Relaxed structures: LiYbTe2

The Li and Yb atoms of LiYbTe2 were arranged in different patterns on the sites that they share. All patterns used one cell of 16 atoms with 8 of these sites, and the atoms and the lattice relaxed.

LiYbTe2 (R-3m), relaxed in HSE06 (VASP):
{"group": "R-3m", "cell": {"a": 4.266, "c": 21.029}, "sites": [["Li", "3a", 0, 0, 0], ["Te", "6c", 0, 0, 0.2502], ["Yb", "3b", 0, 0, 0.5]]}

LiYbTe2 (P4/mmm), relaxed in HSE06 (VASP):
{"group": "P4/mmm", "cell": {"a": 4.307, "c": 5.885}, "sites": [["Li", "1a", 0, 0, 0], ["Te", "1b", 0, 0, 0.5], ["Te", "1c", 0.5, 0.5, 0], ["Yb", "1d", 0.5, 0.5, 0.5]]}

LiYbTe2 (P4/mmm), relaxed in PBEsol (VASP):
{"group": "P4/mmm", "cell": {"a": 4.248, "c": 5.872}, "sites": [["Li", "1a", 0, 0, 0], ["Te", "1b", 0, 0, 0.5], ["Te", "1c", 0.5, 0.5, 0], ["Yb", "1d", 0.5, 0.5, 0.5]]}

LiYbTe2 (P4/mmm), relaxed in r2SCAN (VASP):
{"group": "P4/mmm", "cell": {"a": 4.315, "c": 5.907}, "sites": [["Li", "1a", 0, 0, 0], ["Te", "1b", 0, 0, 0.5], ["Te", "1c", 0.5, 0.5, 0], ["Yb", "1d", 0.5, 0.5, 0.5]]}

LiYbTe2 (Imma), relaxed in PBEsol (VASP):
{"group": "Imma", "cell": {"a": 8.415, "b": 12.017, "c": 8.414}, "sites": [["Li", "4b", 0, 0, 0.5], ["Li", "4d", 0.25, 0.25, 0.75], ["Te", "4e", 0, 0.25, 0.5], ["Te", "4e", 0, 0.25, 0.9928], ["Te", "8g", 0.25, 0.0004, 0.75], ["Yb", "4a", 0, 0, 0], ["Yb", "4c", 0.25, 0.25, 0.25]]}

LiYbTe2 (Imma), relaxed in r2SCAN (VASP):
{"group": "Imma", "cell": {"a": 8.514, "b": 12.195, "c": 8.517}, "sites": [["Li", "4a", 0, 0, 0], ["Li", "4d", 0.25, 0.25, 0.75], ["Te", "4e", 0, 0.25, 0.0023], ["Te", "4e", 0, 0.25, 0.5056], ["Te", "8g", 0.25, 0.0009, 0.25], ["Yb", "4b", 0, 0, 0.5], ["Yb", "4c", 0.25, 0.25, 0.25]]}

LiYbTe2 (Fd-3m), relaxed in PBEsol (VASP):
{"group": "Fd-3m", "origin": 2, "cell": {"a": 11.955}, "sites": [["Li", "16c", 0, 0, 0], ["Te", "32e", 0.0013, 0.0013, 0.2487], ["Yb", "16d", 0, 0, 0.5]]}

LiYbTe2 (Fd-3m), relaxed in r2SCAN (VASP):
{"group": "Fd-3m", "origin": 2, "cell": {"a": 12.131}, "sites": [["Li", "16d", 0, 0, 0.5], ["Te", "32e", 0, 0, 0.75], ["Yb", "16c", 0, 0, 0]]}
